Relaxed structures: Ba5P4

A uniaxial stress strained Ba5P4 along [001]. Positive strain is tensile. The atoms and the rest of the lattice relaxed, so that the only stress is the imposed one.

Ba5P4 (Pnma), relaxed in PBEsol (GPAW):
{"group": "Pnma", "cell": {"a": 8.286, "b": 16.422, "c": 8.375}, "sites": [["Ba", "4c", 0.2404, 0.25, 0.5067], ["Ba", "8d", 0.0639, 0.1017, 0.171], ["Ba", "8d", 0.0976, 0.604, 0.3433], ["P", "4c", 0.138, 0.25, 0.9145], ["P", "4c", 0.1654, 0.75, 0.6063], ["P", "8d", 0.2424, 0.0519, 0.5126]]}

Ba5P4 (Pnma), -0.8% uniaxial strain along [001], relaxed in PBEsol (GPAW):
{"group": "Pnma", "cell": {"a": 8.303, "b": 16.45, "c": 8.311}, "sites": [["Ba", "4c", 0.2406, 0.25, 0.5068], ["Ba", "8d", 0.0641, 0.1017, 0.1707], ["Ba", "8d", 0.0967, 0.604, 0.3433], ["P", "4c", 0.1382, 0.25, 0.9136], ["P", "4c", 0.1652, 0.75, 0.6063], ["P", "8d", 0.2424, 0.0518, 0.5121]]}

Ba5P4 (Pnma), +0.8% uniaxial strain along [001], relaxed in PBEsol (GPAW):
{"group": "Pnma", "cell": {"a": 8.268, "b": 16.391, "c": 8.445}, "sites": [["Ba", "4c", 0.2404, 0.25, 0.5069], ["Ba", "8d", 0.064, 0.1018, 0.1712], ["Ba", "8d", 0.0984, 0.6038, 0.3435], ["P", "4c", 0.1382, 0.25, 0.9157], ["P", "4c", 0.165, 0.75, 0.6062], ["P", "8d", 0.2426, 0.052, 0.5131]]}

Ba5P4 (Pnma), +1.6% uniaxial strain along [001], relaxed in PBEsol (GPAW):
{"group": "Pnma", "cell": {"a": 8.253, "b": 16.364, "c": 8.512}, "sites": [["Ba", "4c", 0.2404, 0.25, 0.5072], ["Ba", "8d", 0.064, 0.1019, 0.1714], ["Ba", "8d", 0.0993, 0.6037, 0.3439], ["P", "4c", 0.1384, 0.25, 0.917], ["P", "4c", 0.1646, 0.75, 0.6063], ["P", "8d", 0.2428, 0.0521, 0.5136]]}

Ba5P4 (Pnma), +1.6% uniaxial strain along [001], other dimensions held, relaxed in PBEsol (GPAW):
{"group": "Pnma", "cell": {"a": 8.289, "b": 16.421, "c": 8.512}, "sites": [["Ba", "4c", 0.2407, 0.25, 0.5073], ["Ba", "8d", 0.0643, 0.1019, 0.1709], ["Ba", "8d", 0.0996, 0.6035, 0.3446], ["P", "4c", 0.1389, 0.25, 0.9174], ["P", "4c", 0.1645, 0.75, 0.6063], ["P", "8d", 0.2428, 0.0524, 0.5137]]}
